Relaxed structures: Ga4Se3S

Shear strain was applied to Ga4Se3S between [11-20] and [0001]. The strain is the decrease of the right angle between them, in hundredths of a radian. Only the atoms relaxed in the strained cells.

Ga4Se3S (P3m1), +1.2% shear strain between [11-20] and [0001], relaxed in r2SCAN+D3(BJ) (VASP) (doubtful):
16
Lattice="1.8554 0.0112 3.2136 1.8554 0.0112 -3.2136 0.1891 31.8178 0" pbc="T T T"
Se 1.838 2.281 -1.067
Ga 1.908 6.786 -1.076
Ga 1.899 9.214 -1.077
Se 2.048 29.319 -1.068
Ga 3.7 1.115 0.005
Se 0.059 5.598 -0.005
Se 3.749 10.401 -0.006
Ga 0.107 14.625 -0.007
Ga 3.808 17.078 -0.003
Se 0.151 21.509 0.005
S 3.84 26.144 0.008
Ga 0.186 30.483 0.004
S 1.968 13.628 1.065
Se 1.947 18.242 1.068
Ga 2 22.695 1.076
Ga 1.989 25.126 1.079

Ga4Se3S (P3m1), +1.2% shear strain between [11-20] and [0001], relaxed in rev-vdW-DF2 (VASP):
16
Lattice="1.8723 0.0112 3.243 1.8723 0.0112 -3.243 0.1908 31.7963 0" pbc="T T T"
Se 1.861 2.323 -1.082
Ga 1.922 6.774 -1.081
Ga 1.919 9.223 -1.082
Se 2.07 29.271 -1.082
Ga 3.74 1.134 -0.001
Se 0.057 5.562 0
Se 3.785 10.432 -0.001
Ga 0.099 14.582 0.001
Ga 3.834 17.058 0.001
Se 0.154 21.466 0
S 3.882 26.168 0
Ga 0.191 30.459 -0.001
S 1.977 13.567 1.082
Se 1.955 18.246 1.082
Ga 2.019 22.678 1.081
Ga 2.014 25.131 1.081

Ga4Se3S (P3m1), +2.4% shear strain between [11-20] and [0001], relaxed in r2SCAN+D3(BJ) (VASP) (doubtful):
16
Lattice="1.8554 0.0225 3.2136 1.8554 0.0225 -3.2136 0.3782 31.8178 0" pbc="T T T"
Se 1.828 2.293 -1.08
Ga 1.961 6.798 -1.08
Ga 1.945 9.226 -1.081
Se 2.246 29.332 -1.079
Ga 3.697 1.139 -0.009
Se 0.119 5.599 -0.008
Se 3.788 10.424 -0.01
Ga 0.197 14.623 0.005
Ga 3.894 17.1 0.006
Se 0.307 21.509 0.01
S 3.977 26.165 0.012
Ga 0.377 30.484 -0.007
S 2.063 13.639 1.077
Se 2.026 18.252 1.078
Ga 2.149 22.706 1.081
Ga 2.132 25.137 1.084

Ga4Se3S (P3m1), +2.4% shear strain between [11-20] and [0001], relaxed in rev-vdW-DF2 (VASP):
16
Lattice="1.8723 0.0225 3.243 1.8723 0.0225 -3.243 0.3817 31.7963 0" pbc="T T T"
Se 1.848 2.335 -1.086
Ga 1.974 6.786 -1.081
Ga 1.965 9.234 -1.083
Se 2.268 29.284 -1.086
Ga 3.734 1.157 -0.005
Se 0.115 5.563 0.001
Se 3.825 10.454 -0.003
Ga 0.198 14.581 0.006
Ga 3.925 17.079 0.006
Se 0.309 21.466 -0.001
S 4.017 26.189 0.002
Ga 0.383 30.461 -0.005
S 2.081 13.578 1.087
Se 2.04 18.256 1.087
Ga 2.168 22.688 1.08
Ga 2.155 25.141 1.082

Ga4Se3S (P3m1), +3.6% shear strain between [11-20] and [0001], relaxed in r2SCAN+D3(BJ) (VASP) (doubtful):
16
Lattice="1.8554 0.0337 3.2136 1.8554 0.0337 -3.2136 0.5673 31.8178 0" pbc="T T T"
Se 1.814 2.302 -1.098
Ga 2.011 6.809 -1.079
Ga 1.989 9.236 -1.083
Se 2.443 29.342 -1.093
Ga 3.69 1.16 -0.027
Se 0.176 5.599 -0.008
Se 3.826 10.445 -0.012
Ga 0.293 14.625 0.022
Ga 3.984 17.123 0.02
Se 0.461 21.511 0.01
S 4.115 26.188 0.015
Ga 0.568 30.483 -0.021
S 2.166 13.652 1.093
Se 2.109 18.263 1.092
Ga 2.296 22.719 1.082
Ga 2.275 25.149 1.086

Ga4Se3S (P3m1), +3.6% shear strain between [11-20] and [0001], relaxed in rev-vdW-DF2 (VASP):
16
Lattice="1.8723 0.0337 3.243 1.8723 0.0337 -3.243 0.5725 31.7963 0" pbc="T T T"
Se 1.834 2.346 -1.1
Ga 2.029 6.798 -1.083
Ga 2.008 9.245 -1.087
Se 2.467 29.296 -1.1
Ga 3.726 1.179 -0.018
Se 0.176 5.563 -0.001
Se 3.862 10.476 -0.006
Ga 0.294 14.582 0.019
Ga 4.016 17.101 0.019
Se 0.466 21.466 0
S 4.154 26.21 0.005
Ga 0.575 30.461 -0.018
S 2.183 13.59 1.1
Se 2.124 18.266 1.101
Ga 2.318 22.7 1.082
Ga 2.297 25.152 1.086
